Relaxed structures: SiSb

In SiSb, every Si atom was replaced by Ge, Sn or Pb. Each began in the structure of SiSb, and the atoms and the lattice relaxed within its symmetry.

SiSb (R3m), relaxed in r2SCAN+rVV10 (our DFT code):
{"group": "R3m", "cell": {"a": 3.983, "c": 24.775}, "sites": [["Sb", "3a", 0, 0, 0.2843], ["Sb", "3a", 0, 0, 0.4764], ["Si", "3a", 0, 0, 0.0943], ["Si", "3a", 0, 0, 0.9997]]}

SiSb (R3m), relaxed in optB88-vdW (VASP):
{"group": "R3m", "cell": {"a": 4.036, "c": 24.595}, "sites": [["Sb", "3a", 0, 0, 0.5216], ["Sb", "3a", 0, 0, 0.7176], ["Si", "3a", 0, 0, 0.001], ["Si", "3a", 0, 0, 0.9051]]}

SiSb (R3m), relaxed in LDA (SIESTA):
{"group": "R3m", "cell": {"a": 3.984, "c": 23.517}, "sites": [["Sb", "3a", 0, 0, 0.5182], ["Sb", "3a", 0, 0, 0.721], ["Si", "3a", 0, 0, 0.0028], ["Si", "3a", 0, 0, 0.9033]]}

GeSb (R3m), relaxed in r2SCAN+rVV10 (our DFT code):
{"group": "R3m", "cell": {"a": 4.077, "c": 24.385}, "sites": [["Ge", "3a", 0, 0, 0.0972], ["Ge", "3a", 0, 0, 0.9967], ["Sb", "3a", 0, 0, 0.2797], ["Sb", "3a", 0, 0, 0.481]]}

GeSb (R3m), relaxed in rVV10 (our DFT code):
{"group": "R3m", "cell": {"a": 4.187, "c": 24.169}, "sites": [["Ge", "3a", 0, 0, 0.0053], ["Ge", "3a", 0, 0, 0.9009], ["Sb", "3a", 0, 0, 0.5158], ["Sb", "3a", 0, 0, 0.7234]]}

GeSb (R3m), relaxed in optB88-vdW (VASP):
{"group": "R3m", "cell": {"a": 4.165, "c": 24.117}, "sites": [["Ge", "3a", 0, 0, 0.0054], ["Ge", "3a", 0, 0, 0.9008], ["Sb", "3a", 0, 0, 0.5152], ["Sb", "3a", 0, 0, 0.7239]]}

SnSb (R3m), relaxed in r2SCAN+rVV10 (our DFT code):
{"group": "R3m", "cell": {"a": 4.352, "c": 25.298}, "sites": [["Sb", "3a", 0, 0, 0.511], ["Sb", "3a", 0, 0, 0.728], ["Sn", "3a", 0, 0, 0.0092], ["Sn", "3a", 0, 0, 0.8971]]}

SnSb (R3m), relaxed in rVV10 (our DFT code):
{"group": "R3m", "cell": {"a": 4.457, "c": 25.257}, "sites": [["Sb", "3a", 0, 0, 0.5083], ["Sb", "3a", 0, 0, 0.7306], ["Sn", "3a", 0, 0, 0.0108], ["Sn", "3a", 0, 0, 0.8956]]}

SnSb (R3m), relaxed in optB88-vdW (VASP):
{"group": "R3m", "cell": {"a": 4.423, "c": 25.165}, "sites": [["Sb", "3a", 0, 0, 0.2692], ["Sb", "3a", 0, 0, 0.4918], ["Sn", "3a", 0, 0, 0.1042], ["Sn", "3a", 0, 0, 0.9894]]}

PbSb (R3m), unstable to distortion according to a learned potential, relaxed in r2SCAN+rVV10 (our DFT code):
{"group": "R3m", "cell": {"a": 4.477, "c": 24.811}, "sites": [["Pb", "3a", 0, 0, 0.0155], ["Pb", "3a", 0, 0, 0.8922], ["Sb", "3a", 0, 0, 0.4992], ["Sb", "3a", 0, 0, 0.7384]]}

PbSb (R3m), unstable to distortion according to a learned potential, relaxed in rVV10 (our DFT code):
{"group": "R3m", "cell": {"a": 4.584, "c": 25.231}, "sites": [["Pb", "3a", 0, 0, 0.1083], ["Pb", "3a", 0, 0, 0.984], ["Sb", "3a", 0, 0, 0.2607], ["Sb", "3a", 0, 0, 0.5017]]}

PbSb (R3m), unstable to distortion according to a learned potential, relaxed in optB88-vdW (VASP):
{"group": "R3m", "cell": {"a": 4.548, "c": 25.074}, "sites": [["Pb", "3a", 0, 0, 0.1083], ["Pb", "3a", 0, 0, 0.9839], ["Sb", "3a", 0, 0, 0.26], ["Sb", "3a", 0, 0, 0.5025]]}

PbSb (R3m), unstable to distortion according to a learned potential, relaxed in LDA (SIESTA):
{"group": "R3m", "cell": {"a": 4.448, "c": 24.569}, "sites": [["Pb", "3a", 0, 0, 0.1079], ["Pb", "3a", 0, 0, 0.9841], ["Sb", "3a", 0, 0, 0.2592], ["Sb", "3a", 0, 0, 0.5035]]}

GeSb (R3m), held on the lattice of SiSb, relaxed in r2SCAN+rVV10 (our DFT code):
{"group": "R3m", "cell": {"a": 3.983, "c": 24.775}, "sites": [["Ge", "3a", 0, 0, 0.0023], ["Ge", "3a", 0, 0, 0.9038], ["Sb", "3a", 0, 0, 0.5194], ["Sb", "3a", 0, 0, 0.7198]]}

GeSb (R3m), held on the lattice of SiSb, relaxed in rVV10 (our DFT code):
{"group": "R3m", "cell": {"a": 4.058, "c": 24.491}, "sites": [["Ge", "3a", 0, 0, 0.0042], ["Ge", "3a", 0, 0, 0.902], ["Sb", "3a", 0, 0, 0.5157], ["Sb", "3a", 0, 0, 0.7235]]}

GeSb (R3m), held on the lattice of SiSb, relaxed in optB88-vdW (VASP):
{"group": "R3m", "cell": {"a": 4.036, "c": 24.595}, "sites": [["Ge", "3a", 0, 0, 0.004], ["Ge", "3a", 0, 0, 0.9021], ["Sb", "3a", 0, 0, 0.5157], ["Sb", "3a", 0, 0, 0.7235]]}
